Relaxed structures: MnS

The amount of Cr in MnS was varied, by putting it in place of one Mn atom in cells of 32, 16 and 8 atoms. In each cell the atoms and the lattice relaxed.

Cr substituting for Mn in MnS (Fm-3m), 6.25% Cr, spin-polarized, not the ground state, relaxed in PBEsol (VASP):
{"group": "Im-3m", "cell": {"a": 9.898}, "sites": [["Cr", "2a", 0, 0, 0], ["Mn", "6b", 0, 0, 0.5], ["Mn", "24h", 0, 0.2503, 0.2503], ["S", "8c", 0.25, 0.25, 0.25], ["S", "12d", 0, 0.25, 0.5], ["S", "12e", 0, 0, 0.2452]]}

Cr substituting for Mn in MnS (Fm-3m), 12.5% Cr, spin-polarized, not the ground state, relaxed in PBEsol (VASP):
{"group": "Fm-3m", "cell": {"a": 9.881}, "sites": [["Cr", "4a", 0, 0, 0], ["Mn", "4b", 0, 0, 0.5], ["Mn", "24d", 0, 0.25, 0.25], ["S", "8c", 0.25, 0.25, 0.25], ["S", "24e", 0, 0, 0.2469]]}

Cr substituting for Mn in MnS (Fm-3m), 25% Cr, spin-polarized, not the ground state, relaxed in PBEsol (VASP):
{"group": "Pm-3m", "cell": {"a": 4.945}, "sites": [["Cr", "1a", 0, 0, 0], ["Mn", "3c", 0, 0.5, 0.5], ["S", "1b", 0.5, 0.5, 0.5], ["S", "3d", 0, 0, 0.5]]}
